Crystal record: IrCo2Ni2 (P4/n)

This crystal was derived from IrNi4 (I4/m) by making a 2 + 2 superlattice of Ni and Co (001) planes.

We optimised the atoms and lattice with plane-wave PBEsol in VASP, keeping the symmetry. For comparison we relaxed it with the machine-learned potential SevenNet-l3i5.

Computing times, on virtual CPUs of a shared Intel Xeon server
Method | k-points | One run
PBEsol (VASP) | 6×6×5 | not given
r2SCAN (VASP) | 6×6×5 | not given
SevenNet-l3i5 | n/a | 1.3 s on 1 CPU
PBEsol+DMFT (w2dynamics) | 6×6×6 | 14 min on 16 CPUs
One run is the wall time to compute the 20-atom cell from scratch, at fixed geometry with those k-points, plus any analysis of its bands, orbitals and charges, which differs between methods. DMFT's k-points and times are for primitive cells, which can have fewer atoms, and one run covers its bands and all the iterations of its loop.

Bulk IrCo2Ni2 (2 + 2 superlattice) was computed with parallel spins. At its relaxed geometry under PBEsol, one antiparallel start ends about 70 meV per magnetic atom higher, and no other order was tried.

The crystal is tetragonal (P4/n). Its primitive cell in fractional coordinates:
a, b, c = 5.595, 5.595, 7.103 Å; α, β, γ = 90°, 90°, 90°
Co 0.4004 0.1978 0.9981
Co 0.9004 0.6978 0.7519
Co 0.5996 0.8022 0.9981
Co 0.0996 0.3022 0.7519
Co 0.1978 0.5996 0.9981
Co 0.6978 0.0996 0.7519
Co 0.8022 0.4004 0.9981
Co 0.3022 0.9004 0.7519
Ni 0.4002 0.1982 0.501
Ni 0.9002 0.6982 0.249
Ni 0.5998 0.8018 0.501
Ni 0.0998 0.3018 0.249
Ni 0.1982 0.5998 0.501
Ni 0.6982 0.0998 0.249
Ni 0.8018 0.4002 0.501
Ni 0.3018 0.9002 0.249
Ir 0 0 0.998
Ir 0 0 0.5031
Ir 0.5 0.5 0.2469
Ir 0.5 0.5 0.752

Method | Formation energy (eV/atom) | Spin moment per atom (μB) | Volume per atom (Å³) | Bulk modulus (GPa)
PBEsol | 0.021 | 0.73 | 11.12 | n/a
SevenNet-l3i5 | −0.030 | n/a | 11.41 | 257

It has no band gap in PBEsol, and the states at the Fermi level are mainly Co d and Ni d. In Quantum ESPRESSO, PBEsol gives a spin moment per atom of 0.90 μB. r2SCAN in the program VASP disagrees on the spin moment per atom, giving 1.19 μB. Dynamical mean-field theory (PBEsol+DMFT in w2dynamics; U = 7.3 eV and J = 0.88 eV on Co d; U = 8.5 eV and J = 0.93 eV on Ni d) describes the paramagnet at 600 K. Such results depend on U and J. The paramagnet is a Fermi liquid. It has a mass enhancement of 1.8 and no large unscreened d moment.

At 0 K, SevenNet-l3i5 finds no imaginary vibration in a supercell of 80 atoms. In PBEsol it is unstable against its elements.